Relaxed structures: Ta2NbWC4

Films of Ta2NbWC4 with (110) faces were cut to different thicknesses. Each has the bulk's composition, and bare surfaces. The in-plane lattice was held at the bulk's, and all atoms relaxed.

Ta2NbWC4 (P4mm), relaxed in PBEsol:
{"group": "P4mm", "cell": {"a": 3.127, "c": 8.815}, "sites": [["C", "1a", 0, 0, 0.2485], ["C", "1a", 0, 0, 0.7514], ["C", "1b", 0.5, 0.5, 0.5009], ["C", "1b", 0.5, 0.5, 0.9992], ["Nb", "1b", 0.5, 0.5, 0.2476], ["Ta", "1a", 0, 0, 0.4985], ["Ta", "1b", 0.5, 0.5, 0.752], ["W", "1a", 0, 0, 0.002]]}

The (110) surface of Ta2NbWC4 (P4mm), 4.4 Å film, relaxed in r2SCAN:
16
Lattice="8.8641 0 0 0 4.4454 0 0 0 15.2102" pbc="T T F"
C 0.009 0 6.499
C 4.416 0 6.474
C 2.206 2.223 6.519
C 6.663 2.223 6.486
Ta 2.203 0 6.576
Nb 6.668 0 6.571
Ta 4.443 2.223 6.595
W 8.849 2.223 6.644
Ta 4.443 0 8.615
W 8.849 0 8.566
Ta 2.203 2.223 8.635
Nb 6.668 2.223 8.639
C 2.206 0 8.691
C 6.663 0 8.724
C 0.009 2.223 8.711
C 4.416 2.223 8.736

The (110) surface of Ta2NbWC4 (P4mm), 4.4 Å film, relaxed in PBEsol:
16
Lattice="8.8142 0 0 0 4.4217 0 0 0 15.2102" pbc="T T F"
C 0.006 0 6.498
C 4.395 0 6.47
C 2.191 2.211 6.509
C 6.627 2.211 6.488
Ta 2.192 0 6.58
Nb 6.627 0 6.577
Ta 4.415 2.211 6.598
W 8.802 2.211 6.646
Ta 4.415 0 8.612
W 8.802 0 8.564
Ta 2.192 2.211 8.63
Nb 6.627 2.211 8.633
C 2.191 0 8.701
C 6.627 0 8.722
C 0.006 2.211 8.713
C 4.395 2.211 8.74

The (110) surface of Ta2NbWC4 (P4mm), 6.6 Å film, relaxed in r2SCAN:
24
Lattice="8.8641 0 0 0 4.4454 0 0 0 17.4205" pbc="T T F"
C 0.019 0 6.418
C 4.406 0 6.404
C 2.192 2.223 6.418
C 6.671 2.223 6.389
Ta 2.171 0 6.635
Nb 6.712 0 6.623
Ta 4.439 2.223 6.62
W 8.852 2.223 6.703
C 2.198 0 8.71
Ta 4.467 0 8.71
C 6.656 0 8.71
W 8.814 0 8.71
C 0.014 2.223 8.71
Ta 2.232 2.223 8.71
C 4.426 2.223 8.71
Nb 6.64 2.223 8.71
W 8.852 2.223 10.717
Ta 2.171 0 10.786
Nb 6.712 0 10.797
Ta 4.439 2.223 10.8
C 0.019 0 11.002
C 4.406 0 11.017
C 2.192 2.223 11.002
C 6.671 2.223 11.031

The (110) surface of Ta2NbWC4 (P4mm), 6.6 Å film, relaxed in PBEsol:
24
Lattice="8.8142 0 0 0 4.4217 0 0 0 17.4205" pbc="T T F"
C 0.014 0 6.428
C 4.388 0 6.407
C 2.178 2.211 6.427
C 6.636 2.211 6.405
Ta 2.168 0 6.64
Nb 6.659 0 6.635
Ta 4.415 2.211 6.627
W 8.8 2.211 6.703
C 2.186 0 8.71
Ta 4.433 0 8.71
C 6.622 0 8.71
W 8.779 0 8.71
C 0.009 2.211 8.71
Ta 2.215 2.211 8.71
C 4.404 2.211 8.71
Nb 6.605 2.211 8.71
W 8.8 2.211 10.718
Ta 2.168 0 10.781
Nb 6.659 0 10.785
Ta 4.415 2.211 10.793
C 0.014 0 10.992
C 4.388 0 11.014
C 2.178 2.211 10.994
C 6.636 2.211 11.016

The (110) surface of Ta2NbWC4 (P4mm), 8.8 Å film, relaxed in r2SCAN:
32
Lattice="8.8641 0 0 0 4.4454 0 0 0 19.6307" pbc="T T F"
C 0.017 0 6.338
C 4.415 0 6.43
C 2.191 2.223 6.446
C 6.669 2.223 6.397
Ta 2.175 0 6.602
Nb 6.702 0 6.566
Ta 4.442 2.223 6.608
W 8.848 2.223 6.639
W 8.838 0 8.576
C 2.198 0 8.668
C 6.664 0 8.658
C 0.01 2.223 8.7
C 4.423 2.223 8.671
Nb 6.677 2.223 8.702
Ta 4.459 0 8.777
Ta 2.185 2.223 8.755
C 0.01 0 10.93
Ta 2.185 0 10.875
Nb 6.677 0 10.929
Ta 4.459 2.223 10.854
C 4.423 0 10.959
C 2.198 2.223 10.963
C 6.664 2.223 10.973
W 8.838 2.223 11.054
Ta 4.442 0 13.023
W 8.848 0 12.992
Ta 2.175 2.223 13.029
Nb 6.702 2.223 13.065
C 2.191 0 13.185
C 6.669 0 13.234
C 4.415 2.223 13.201
C 0.017 2.223 13.292

The (110) surface of Ta2NbWC4 (P4mm), 8.8 Å film, relaxed in PBEsol:
32
Lattice="8.8142 0 0 0 4.4217 0 0 0 19.6307" pbc="T T F"
C 0.013 0 6.375
C 4.395 0 6.435
C 6.636 2.211 6.426
C 2.176 2.211 6.457
Ta 2.172 0 6.614
Nb 6.652 0 6.589
Ta 4.412 2.211 6.619
W 8.806 2.211 6.664
W 8.79 0 8.61
C 2.186 0 8.678
C 6.627 0 8.673
C 0.006 2.211 8.719
C 4.4 2.211 8.679
Nb 6.63 2.211 8.713
Ta 4.43 0 8.773
Ta 2.182 2.211 8.754
C 0.006 0 10.912
Ta 2.182 0 10.877
Nb 6.63 0 10.918
Ta 4.43 2.211 10.858
C 4.4 0 10.951
C 2.186 2.211 10.952
C 6.627 2.211 10.957
W 8.79 2.211 11.02
Ta 4.412 0 13.012
W 8.806 0 12.967
Ta 2.172 2.211 13.016
Nb 6.652 2.211 13.041
C 2.176 0 13.174
C 6.636 0 13.204
C 4.395 2.211 13.195
C 0.013 2.211 13.256

The (110) surface of Ta2NbWC4 (P4mm), 11.1 Å film, relaxed in r2SCAN:
40
Lattice="8.8641 0 0 0 4.4454 0 0 0 21.841" pbc="T T F"
C 0.021 0 6.395
C 4.402 0 6.414
C 2.196 2.223 6.445
C 6.668 2.223 6.374
Ta 2.179 0 6.615
Nb 6.701 0 6.593
Ta 4.437 2.223 6.59
W 8.857 2.223 6.702
C 2.204 0 8.692
Ta 4.472 0 8.716
C 6.653 0 8.695
W 8.807 0 8.702
C 0.013 2.223 8.726
Ta 2.212 2.223 8.733
C 4.424 2.223 8.68
Nb 6.66 2.223 8.691
C 0.016 0 10.92
Ta 2.184 0 10.92
C 4.412 0 10.92
Nb 6.687 0 10.92
C 2.214 2.223 10.92
Ta 4.459 2.223 10.92
C 6.662 2.223 10.92
W 8.836 2.223 10.92
C 2.204 0 13.149
Ta 4.472 0 13.125
C 6.653 0 13.146
W 8.807 0 13.139
C 0.013 2.223 13.115
Ta 2.212 2.223 13.108
C 4.424 2.223 13.16
Nb 6.66 2.223 13.15
W 8.857 2.223 15.139
Ta 2.179 0 15.226
Nb 6.701 0 15.248
Ta 4.437 2.223 15.251
C 0.021 0 15.446
C 4.402 0 15.427
C 2.196 2.223 15.396
C 6.668 2.223 15.467

The (110) surface of Ta2NbWC4 (P4mm), 11.1 Å film, relaxed in PBEsol:
40
Lattice="8.8142 0 0 0 4.4217 0 0 0 21.841" pbc="T T F"
C 0.015 0 6.434
C 4.386 0 6.421
C 6.636 2.211 6.404
C 2.18 2.211 6.452
Ta 2.177 0 6.63
Nb 6.648 0 6.618
Ta 4.412 2.211 6.607
W 8.807 2.211 6.717
C 2.191 0 8.704
Ta 4.434 0 8.722
C 6.62 0 8.706
W 8.777 0 8.726
C 0.008 2.211 8.736
Ta 2.204 2.211 8.737
C 4.402 2.211 8.694
Nb 6.616 2.211 8.708
C 0.011 0 10.92
Ta 2.182 0 10.92
C 4.392 0 10.92
Nb 6.636 0 10.92
C 2.194 2.211 10.92
Ta 4.429 2.211 10.92
C 6.626 2.211 10.92
W 8.788 2.211 10.92
C 2.191 0 13.137
Ta 4.434 0 13.119
C 6.62 0 13.134
W 8.777 0 13.115
C 0.008 2.211 13.105
Ta 2.204 2.211 13.104
C 4.402 2.211 13.147
Nb 6.616 2.211 13.133
W 8.807 2.211 15.124
Ta 2.177 0 15.211
Nb 6.648 0 15.223
Ta 4.412 2.211 15.234
C 0.015 0 15.407
C 4.386 0 15.42
C 2.18 2.211 15.389
C 6.636 2.211 15.437
